Magnetic moments of Sr2Ca2Mn2O7 (P21/c)

The starting structure is that of Sr4Cu2O7 (P21/c), with Cu replaced by Mn, and the Sr on one of its sites replaced by Ca.

VASP relaxed the atoms and the lattice in PBE+U, with PBE PAW potentials (O, Ca_pv, Mn_pv, Sr_sv), a 520 eV cutoff, Gaussian smearing of 0.05 eV, U = 3.9 eV on Mn d and 4×4×3 k-points along the computed cell's own vectors. r2SCAN was run once at that geometry, with no U, from the same starting spins. The spins are collinear and spin–orbit coupling is left out, so no moment has an orbital part. An atom's moment is the part within a sphere round it, so the atoms' moments needn't add up to the cell's. In a test, such moments on V to Ni lay typically 0.2 to 0.4 μB from measured ordered moments. In a test, a search of spin orders like the one below ended with antiparallel spins for three in four known antiferromagnets, and with parallel ones for seven in eight ferromagnets.

Computing times, on virtual CPUs of a shared Intel Xeon server
Method | k-points | Work | Runs | Total CPU time
PBE+U (VASP) | 4×4×3 | 1 cell of 26 atoms, relaxed | 4 | 4.3 h
r2SCAN (VASP) | 4×4×3 | 1 cell of 26 atoms, fixed geometry | 1 | 2.7 h
A total includes any relaxation, mostly from another method's geometry, and further runs for band edges, spin states, other properties or references, whose cells and meshes can differ.

The PBE+U formation energy is against the pure elements, each relaxed by the same method but with no U on Mn. It includes the fitted corrections of Wang et al. (2021) that the Materials Project uses: −0.687 eV for each O and −1.668 eV for each Mn. In a test on known compounds, such values lay typically 0.05 eV per atom from measured enthalpies, and over 0.18 in one case of ten. It doesn't show whether the crystal is stable against other compounds.

Net spin moment of the 26-atom cell: PBE+U gives 16.00 μB, r2SCAN gives 16.00 μB
Formation energy: PBE+U gives −2.778 eV/atom
Volume: PBE+U gives 14.07 Å³ per atom

In PBE+U the state given has parallel spins, and a gap at the computed k-points. Its spins started with sizes of 5 μB on Mn. The crystal was first relaxed from a start with parallel spins, and two other patterns of signs were then tried at that geometry. The first state is the one given. The nearest other had antiparallel spins that cancel, and lay 1 meV per atom of Mn above it. So small a difference leaves the true order open. The relaxation kept the symmetry of the atoms and their starting spins. Any distortions of under 0.02 Å were then averaged out.

The crystal is monoclinic, P21/c (No. 14), with a = 6.707 Å, b = 5.584 Å, c = 10.622 Å, β = 113.1°. These and the sites are of the conventional cell, and the computed one has 26 atoms.

Element | Site | Position | Spin moment in PBE+U (μB) | Spin moment in r2SCAN (μB)
O | 4e | 0.3310, 0.2784, 0.2030 | −0.02 | 0.00
O | 4e | 0.6957, 0.2051, 0.0258 | −0.02 | 0.01
O | 4e | 0.0348, 0.9499, 0.2201 | 0.04 | 0.09
O | 2c | 0, 0, 1/2 | 0.02 | 0.06
Ca | 4e | 0.3000, 0.7079, 0.1948 | 0.01 | 0.01
Mn | 4e | 0.0080, 0.2457, 0.1268 | 3.80 | 3.65
Sr | 4e | 0.2975, 0.2424, 0.4436 | 0.00 | 0.00